Relaxed structures: Ba3Mg2

Films of Ba3Mg2 with (101) faces were cut to different thicknesses. Each has the bulk's composition, and bare surfaces. The in-plane lattice was held at the bulk's, and all atoms relaxed.

Ba3Mg2 (P4/mmm), relaxed in r2SCAN+rVV10:
{"group": "P4/mmm", "cell": {"a": 4.336, "c": 24.447}, "sites": [["Ba", "1a", 0, 0, 0], ["Ba", "1d", 0.5, 0.5, 0.5], ["Ba", "2g", 0, 0, 0.1803], ["Ba", "2g", 0, 0, 0.3579], ["Mg", "2h", 0.5, 0.5, 0.0891], ["Mg", "2h", 0.5, 0.5, 0.2707]]}

The (101) surface of Ba3Mg2 (P4/mmm), 4.2 Å film, relaxed in r2SCAN:
10
Lattice="25.029 0 0 0 4.3682 0 0 0 16.4494" pbc="T T F"
Ba 19.967 0 6.51
Ba 15.618 0 6.877
Mg 2.228 2.184 7.298
Mg 5.296 2.184 7.708
Ba 24.237 0 8.225
Ba 11.723 2.184 8.225
Mg 18.15 2.184 8.741
Mg 21.218 2.184 9.151
Ba 7.828 0 9.572
Ba 3.479 0 9.939

The (101) surface of Ba3Mg2 (P4/mmm), 4.2 Å film, relaxed in PBEsol:
10
Lattice="24.0516 0 0 0 4.2766 0 0 0 16.4494" pbc="T T F"
Ba 19.165 0 6.571
Ba 14.892 0 6.688
Mg 2.227 2.138 7.237
Mg 5.326 2.138 7.756
Ba 23.291 0 8.225
Ba 11.265 2.138 8.225
Mg 17.204 2.138 8.693
Mg 20.304 2.138 9.212
Ba 7.638 0 9.762
Ba 3.365 0 9.878

The (101) surface of Ba3Mg2 (P4/mmm), 8.4 Å film, relaxed in r2SCAN:
20
Lattice="25.029 0 0 0 4.3682 0 0 0 20.658" pbc="T T F"
Ba 15.51 0 6.417
Mg 2.617 2.184 6.814
Ba 20.02 0 7.132
Mg 5.734 2.184 7.512
Ba 24.522 0 8.181
Ba 11.672 2.184 8.186
Mg 17.351 2.184 8.644
Ba 3.551 0 9.544
Mg 21.889 2.184 9.645
Ba 7.778 0 10.014
Ba 14.876 0 10.644
Mg 0.765 2.184 11.013
Ba 19.103 0 11.114
Mg 5.304 2.184 12.014
Ba 23.161 0 12.477
Ba 10.982 2.184 12.472
Mg 16.921 2.184 13.146
Ba 2.634 0 13.526
Mg 20.038 2.184 13.844
Ba 7.145 0 14.241

The (101) surface of Ba3Mg2 (P4/mmm), 8.4 Å film, relaxed in PBEsol:
20
Lattice="24.0516 0 0 0 4.2766 0 0 0 20.658" pbc="T T F"
Ba 14.64 0 6.24
Ba 19.194 0 7.034
Mg 2.769 2.138 7.078
Mg 5.946 2.138 7.88
Ba 10.876 2.138 8.082
Ba 23.669 0 8.278
Mg 16.512 2.138 8.425
Mg 20.946 2.138 9.579
Ba 3.62 0 9.763
Ba 14.039 0 10.27
Ba 7.731 0 10.388
Ba 18.15 0 10.895
Mg 0.824 2.138 11.08
Mg 5.258 2.138 12.233
Ba 22.153 0 12.38
Ba 10.894 2.138 12.576
Mg 15.824 2.138 12.778
Ba 2.576 0 13.624
Mg 19.001 2.138 13.58
Ba 7.13 0 14.419

The (101) surface of Ba3Mg2 (P4/mmm), 12.6 Å film, relaxed in r2SCAN:
30
Lattice="25.029 0 0 0 4.3682 0 0 0 24.8667" pbc="T T F"
Ba 15.583 0 6.503
Mg 2.69 2.184 6.639
Ba 19.981 0 7.275
Mg 5.84 2.184 7.356
Ba 24.576 0 8.024
Ba 11.541 2.184 7.994
Mg 17.368 2.184 8.902
Ba 3.627 0 9.357
Mg 21.915 2.184 9.69
Ba 7.772 0 9.87
Ba 14.722 0 10.569
Mg 0.918 2.184 10.76
Ba 19.208 0 11.384
Mg 5.393 2.184 11.853
Ba 23.446 0 12.433
Ba 10.931 2.184 12.433
Mg 16.47 2.184 13.014
Ba 2.655 0 13.483
Mg 20.945 2.184 14.107
Ba 7.141 0 14.298
Ba 14.091 0 14.996
Mg 24.977 2.184 15.177
Ba 18.236 0 15.509
Mg 4.495 2.184 15.964
Ba 22.316 0 16.842
Ba 10.322 2.184 16.872
Mg 16.023 2.184 17.511
Ba 1.882 0 17.592
Mg 19.173 2.184 18.227
Ba 6.28 0 18.364

The (101) surface of Ba3Mg2 (P4/mmm), 12.6 Å film, relaxed in PBEsol:
30
Lattice="24.0516 0 0 0 4.2766 0 0 0 24.8667" pbc="T T F"
Ba 14.827 0 6.673
Mg 2.627 2.138 6.777
Ba 19.108 0 7.41
Mg 5.866 2.138 7.511
Ba 10.949 2.138 7.993
Ba 23.618 0 8.06
Mg 16.562 2.138 9.077
Ba 3.61 0 9.411
Mg 21.044 2.138 9.763
Ba 7.614 0 10.02
Ba 13.922 0 10.593
Mg 0.918 2.138 10.743
Ba 18.441 0 11.435
Mg 5.278 2.138 11.935
Ba 22.53 0 12.433
Ba 10.505 2.138 12.433
Mg 15.731 2.138 12.932
Ba 2.568 0 13.431
Mg 20.091 2.138 14.124
Ba 7.087 0 14.274
Ba 13.396 0 14.846
Mg 24.017 2.138 15.104
Ba 17.399 0 15.456
Mg 4.447 2.138 15.789
Ba 21.443 0 16.806
Ba 10.06 2.138 16.874
Mg 15.143 2.138 17.356
Ba 1.901 0 17.456
Mg 18.382 2.138 18.09
Ba 6.182 0 18.194

The (101) surface of Ba3Mg2 (P4/mmm), 16.8 Å film, relaxed in r2SCAN:
40
Lattice="25.029 0 0 0 4.3682 0 0 0 29.0753" pbc="T T F"
Ba 15.639 0 6.546
Mg 2.531 2.184 6.544
Mg 5.688 2.184 7.147
Ba 19.962 0 7.329
Ba 24.49 0 8.036
Ba 11.677 2.184 7.958
Mg 17.394 2.184 8.935
Ba 3.578 0 9.233
Ba 7.762 0 9.595
Mg 21.859 2.184 9.706
Ba 14.783 0 10.657
Mg 0.888 2.184 10.758
Ba 19.164 0 11.488
Mg 5.473 2.184 11.669
Ba 10.827 2.184 12.263
Ba 23.422 0 12.383
Ba 2.795 0 13.308
Mg 16.509 2.184 13.258
Ba 7.129 0 14.124
Mg 20.887 2.184 14.177
Mg 0.185 2.184 14.898
Ba 13.943 0 14.951
Ba 18.277 0 15.767
Mg 4.562 2.184 15.817
Ba 22.679 0 16.692
Ba 10.244 2.184 16.812
Mg 15.599 2.184 17.407
Ba 1.907 0 17.588
Mg 20.184 2.184 18.317
Ba 6.289 0 18.419
Mg 24.242 2.184 19.369
Ba 13.31 0 19.481
Ba 17.493 0 19.842
Mg 3.678 2.184 20.14
Ba 21.611 0 21.039
Ba 9.394 2.184 21.118
Ba 1.109 0 21.746
Mg 15.383 2.184 21.929
Ba 5.433 0 22.529
Mg 18.54 2.184 22.532

The (101) surface of Ba3Mg2 (P4/mmm), 16.8 Å film, relaxed in PBEsol:
40
Lattice="24.0516 0 0 0 4.2766 0 0 0 29.0753" pbc="T T F"
Ba 14.895 0 6.719
Mg 2.526 2.138 6.733
Mg 5.733 2.138 7.376
Ba 19.131 0 7.477
Ba 11.133 2.138 8.045
Ba 23.571 0 8.143
Mg 16.604 2.138 9.095
Ba 3.572 0 9.345
Ba 7.622 0 9.81
Mg 20.998 2.138 9.827
Ba 14.04 0 10.724
Mg 0.933 2.138 10.815
Ba 18.376 0 11.545
Mg 5.348 2.138 11.773
Ba 10.415 2.138 12.33
Ba 22.538 0 12.422
Mg 15.776 2.138 13.246
Ba 2.736 0 13.35
Ba 6.985 0 14.169
Mg 20.058 2.138 14.156
Ba 13.264 0 14.906
Mg 0.191 2.138 14.919
Ba 17.513 0 15.725
Mg 4.473 2.138 15.829
Ba 21.762 0 16.653
Ba 9.834 2.138 16.745
Mg 14.9 2.138 17.302
Ba 1.873 0 17.53
Mg 19.316 2.138 18.26
Ba 6.209 0 18.351
Mg 23.302 2.138 19.248
Ba 12.626 0 19.265
Ba 16.677 0 19.73
Mg 3.645 2.138 19.98
Ba 20.729 0 20.932
Ba 9.115 2.138 21.03
Ba 1.117 0 21.598
Mg 14.516 2.138 21.7
Mg 17.722 2.138 22.342
Ba 5.354 0 22.356

The (101) surface of Ba3Mg2 (P4/mmm), 16.8 Å film, relaxed in r2SCAN+rVV10:
40
Lattice="24.8281 0 0 0 4.3362 0 0 0 29.0753" pbc="T T F"
Ba 15.489 0 6.591
Mg 2.551 2.168 6.565
Mg 5.71 2.168 7.181
Ba 19.79 0 7.365
Ba 11.545 2.168 7.984
Ba 24.305 0 8.052
Mg 17.231 2.168 8.983
Ba 3.578 0 9.266
Ba 7.719 0 9.657
Mg 21.688 2.168 9.736
Ba 14.628 0 10.676
Mg 0.889 2.168 10.772
Ba 19.006 0 11.506
Mg 5.449 2.168 11.708
Ba 10.739 2.168 12.281
Ba 23.239 0 12.397
Ba 2.778 0 13.314
Mg 16.359 2.168 13.258
Ba 7.102 0 14.145
Mg 20.715 2.168 14.174
Ba 13.8 0 14.93
Mg 0.187 2.168 14.902
Ba 18.124 0 15.761
Mg 4.543 2.168 15.817
Ba 22.492 0 16.678
Ba 10.163 2.168 16.795
Mg 15.453 2.168 17.367
Ba 1.897 0 17.569
Mg 20.013 2.168 18.303
Ba 6.274 0 18.399
Mg 24.042 2.168 19.339
Ba 13.183 0 19.418
Ba 17.324 0 19.809
Mg 3.671 2.168 20.093
Ba 21.425 0 21.023
Ba 9.358 2.168 21.091
Ba 1.112 0 21.711
Mg 15.192 2.168 21.894
Ba 5.414 0 22.485
Mg 18.352 2.168 22.51
